Relaxed structures: ScLaPt2Al2

Hydrostatic pressure was applied to ScLaPt2Al2. The atoms and the lattice relaxed at each pressure.

ScLaPt2Al2 (P-3m1), relaxed in vdW-DF3-opt1 (Quantum ESPRESSO):
{"group": "P-3m1", "cell": {"a": 4.441, "c": 6.949}, "sites": [["Al", "2d", "1/3", "2/3", 0.692], ["La", "1a", 0, 0, 0], ["Pt", "2d", "1/3", "2/3", 0.2975], ["Sc", "1b", 0, 0, 0.5]]}

ScLaPt2Al2 (P-3m1), relaxed in BLYP (Quantum ESPRESSO):
{"group": "P-3m1", "cell": {"a": 4.509, "c": 7.301}, "sites": [["Al", "2d", "1/3", "2/3", 0.6912], ["La", "1a", 0, 0, 0], ["Pt", "2d", "1/3", "2/3", 0.2986], ["Sc", "1b", 0, 0, 0.5]]}

ScLaPt2Al2 (P-3m1), relaxed in HISS (our DFT code):
{"group": "P-3m1", "cell": {"a": 4.465, "c": 6.985}, "sites": [["Al", "2d", "1/3", "2/3", 0.6882], ["La", "1a", 0, 0, 0], ["Pt", "2d", "1/3", "2/3", 0.2993], ["Sc", "1b", 0, 0, 0.5]]}

ScLaPt2Al2 (P-3m1), relaxed in rev-vdW-DF2 (CP2K):
{"group": "P-3m1", "cell": {"a": 4.457, "c": 7.054}, "sites": [["Al", "2d", "1/3", "2/3", 0.6917], ["La", "1a", 0, 0, 0], ["Pt", "2d", "1/3", "2/3", 0.2992], ["Sc", "1b", 0, 0, 0.5]]}

ScLaPt2Al2 (P-3m1), at 4 GPa, relaxed in r2SCAN (our DFT code):
{"group": "P-3m1", "cell": {"a": 4.421, "c": 6.925}, "sites": [["Al", "2d", "1/3", "2/3", 0.6892], ["La", "1a", 0, 0, 0], ["Pt", "2d", "1/3", "2/3", 0.2971], ["Sc", "1b", 0, 0, 0.5]]}

ScLaPt2Al2 (P-3m1), at 4 GPa, relaxed in PBEsol (our DFT code):
{"group": "P-3m1", "cell": {"a": 4.412, "c": 6.74}, "sites": [["Al", "2d", "1/3", "2/3", 0.6933], ["La", "1a", 0, 0, 0], ["Pt", "2d", "1/3", "2/3", 0.2936], ["Sc", "1b", 0, 0, 0.5]]}

ScLaPt2Al2 (P-3m1), at 4 GPa, relaxed in vdW-DF3-opt1 (Quantum ESPRESSO):
{"group": "P-3m1", "cell": {"a": 4.413, "c": 6.778}, "sites": [["Al", "2d", "1/3", "2/3", 0.6938], ["La", "1a", 0, 0, 0], ["Pt", "2d", "1/3", "2/3", 0.2941], ["Sc", "1b", 0, 0, 0.5]]}

ScLaPt2Al2 (P-3m1), at 4 GPa, relaxed in BLYP (Quantum ESPRESSO):
{"group": "P-3m1", "cell": {"a": 4.472, "c": 7.108}, "sites": [["Al", "2d", "1/3", "2/3", 0.6925], ["La", "1a", 0, 0, 0], ["Pt", "2d", "1/3", "2/3", 0.296], ["Sc", "1b", 0, 0, 0.5]]}

ScLaPt2Al2 (P-3m1), at 4 GPa, relaxed in r2SCAN+SOC (our DFT code):
{"group": "P-3m1", "cell": {"a": 4.41, "c": 6.933}, "sites": [["Al", "2d", "1/3", "2/3", 0.6886], ["La", "1a", 0, 0, 0], ["Pt", "2d", "1/3", "2/3", 0.2961], ["Sc", "1b", 0, 0, 0.5]]}

ScLaPt2Al2 (P-3m1), at 4 GPa, relaxed in HSE06 (our DFT code):
{"group": "P-3m1", "cell": {"a": 4.436, "c": 6.829}, "sites": [["Al", "2d", "1/3", "2/3", 0.6914], ["La", "1a", 0, 0, 0], ["Pt", "2d", "1/3", "2/3", 0.2951], ["Sc", "1b", 0, 0, 0.5]]}

ScLaPt2Al2 (P-3m1), at 4 GPa, relaxed in HISS (our DFT code):
{"group": "P-3m1", "cell": {"a": 4.435, "c": 6.824}, "sites": [["Al", "2d", "1/3", "2/3", 0.6903], ["La", "1a", 0, 0, 0], ["Pt", "2d", "1/3", "2/3", 0.2955], ["Sc", "1b", 0, 0, 0.5]]}

ScLaPt2Al2 (P-3m1), at 8 GPa, relaxed in r2SCAN (our DFT code):
{"group": "P-3m1", "cell": {"a": 4.396, "c": 6.769}, "sites": [["Al", "2d", "1/3", "2/3", 0.6907], ["La", "1a", 0, 0, 0], ["Pt", "2d", "1/3", "2/3", 0.2941], ["Sc", "1b", 0, 0, 0.5]]}

ScLaPt2Al2 (P-3m1), at 8 GPa, relaxed in PBEsol (our DFT code):
{"group": "P-3m1", "cell": {"a": 4.391, "c": 6.574}, "sites": [["Al", "2d", "1/3", "2/3", 0.6954], ["La", "1a", 0, 0, 0], ["Pt", "2d", "1/3", "2/3", 0.29], ["Sc", "1b", 0, 0, 0.5]]}

ScLaPt2Al2 (P-3m1), at 8 GPa, relaxed in vdW-DF3-opt1 (Quantum ESPRESSO):
{"group": "P-3m1", "cell": {"a": 4.391, "c": 6.621}, "sites": [["Al", "2d", "1/3", "2/3", 0.6954], ["La", "1a", 0, 0, 0], ["Pt", "2d", "1/3", "2/3", 0.2909], ["Sc", "1b", 0, 0, 0.5]]}

ScLaPt2Al2 (P-3m1), at 8 GPa, relaxed in BLYP (Quantum ESPRESSO):
{"group": "P-3m1", "cell": {"a": 4.443, "c": 6.941}, "sites": [["Al", "2d", "1/3", "2/3", 0.6936], ["La", "1a", 0, 0, 0], ["Pt", "2d", "1/3", "2/3", 0.2935], ["Sc", "1b", 0, 0, 0.5]]}

ScLaPt2Al2 (P-3m1), at 8 GPa, relaxed in r2SCAN+SOC (our DFT code):
{"group": "P-3m1", "cell": {"a": 4.386, "c": 6.781}, "sites": [["Al", "2d", "1/3", "2/3", 0.6901], ["La", "1a", 0, 0, 0], ["Pt", "2d", "1/3", "2/3", 0.2932], ["Sc", "1b", 0, 0, 0.5]]}

ScLaPt2Al2 (P-3m1), at 8 GPa, relaxed in HSE06 (our DFT code):
{"group": "P-3m1", "cell": {"a": 4.408, "c": 6.694}, "sites": [["Al", "2d", "1/3", "2/3", 0.6932], ["La", "1a", 0, 0, 0], ["Pt", "2d", "1/3", "2/3", 0.2923], ["Sc", "1b", 0, 0, 0.5]]}

ScLaPt2Al2 (P-3m1), at 8 GPa, relaxed in HISS (our DFT code):
{"group": "P-3m1", "cell": {"a": 4.406, "c": 6.7}, "sites": [["Al", "2d", "1/3", "2/3", 0.692], ["La", "1a", 0, 0, 0], ["Pt", "2d", "1/3", "2/3", 0.2929], ["Sc", "1b", 0, 0, 0.5]]}

ScLaPt2Al2 (P-3m1), at 12 GPa, relaxed in r2SCAN (our DFT code):
{"group": "P-3m1", "cell": {"a": 4.377, "c": 6.625}, "sites": [["Al", "2d", "1/3", "2/3", 0.6922], ["La", "1a", 0, 0, 0], ["Pt", "2d", "1/3", "2/3", 0.291], ["Sc", "1b", 0, 0, 0.5]]}

ScLaPt2Al2 (P-3m1), at 12 GPa, relaxed in PBEsol (our DFT code):
{"group": "P-3m1", "cell": {"a": 4.374, "c": 6.426}, "sites": [["Al", "2d", "1/3", "2/3", 0.6976], ["La", "1a", 0, 0, 0], ["Pt", "2d", "1/3", "2/3", 0.2869], ["Sc", "1b", 0, 0, 0.5]]}

ScLaPt2Al2 (P-3m1), at 12 GPa, relaxed in vdW-DF3-opt1 (Quantum ESPRESSO):
{"group": "P-3m1", "cell": {"a": 4.373, "c": 6.475}, "sites": [["Al", "2d", "1/3", "2/3", 0.6972], ["La", "1a", 0, 0, 0], ["Pt", "2d", "1/3", "2/3", 0.2879], ["Sc", "1b", 0, 0, 0.5]]}

ScLaPt2Al2 (P-3m1), at 12 GPa, relaxed in BLYP (Quantum ESPRESSO):
{"group": "P-3m1", "cell": {"a": 4.419, "c": 6.788}, "sites": [["Al", "2d", "1/3", "2/3", 0.6946], ["La", "1a", 0, 0, 0], ["Pt", "2d", "1/3", "2/3", 0.2911], ["Sc", "1b", 0, 0, 0.5]]}

ScLaPt2Al2 (P-3m1), at 12 GPa, relaxed in r2SCAN+SOC (our DFT code):
{"group": "P-3m1", "cell": {"a": 4.366, "c": 6.641}, "sites": [["Al", "2d", "1/3", "2/3", 0.6916], ["La", "1a", 0, 0, 0], ["Pt", "2d", "1/3", "2/3", 0.2904], ["Sc", "1b", 0, 0, 0.5]]}

ScLaPt2Al2 (P-3m1), at 12 GPa, relaxed in HSE06 (our DFT code):
{"group": "P-3m1", "cell": {"a": 4.384, "c": 6.569}, "sites": [["Al", "2d", "1/3", "2/3", 0.6948], ["La", "1a", 0, 0, 0], ["Pt", "2d", "1/3", "2/3", 0.2902], ["Sc", "1b", 0, 0, 0.5]]}

ScLaPt2Al2 (P-3m1), at 12 GPa, relaxed in HISS (our DFT code):
{"group": "P-3m1", "cell": {"a": 4.381, "c": 6.592}, "sites": [["Al", "2d", "1/3", "2/3", 0.6935], ["La", "1a", 0, 0, 0], ["Pt", "2d", "1/3", "2/3", 0.2909], ["Sc", "1b", 0, 0, 0.5]]}

ScLaPt2Al2 (P-3m1), at 12 GPa, relaxed in rev-vdW-DF2 (CP2K):
{"group": "P-3m1", "cell": {"a": 4.382, "c": 6.588}, "sites": [["Al", "2d", "1/3", "2/3", 0.6968], ["La", "1a", 0, 0, 0], ["Pt", "2d", "1/3", "2/3", 0.2908], ["Sc", "1b", 0, 0, 0.5]]}
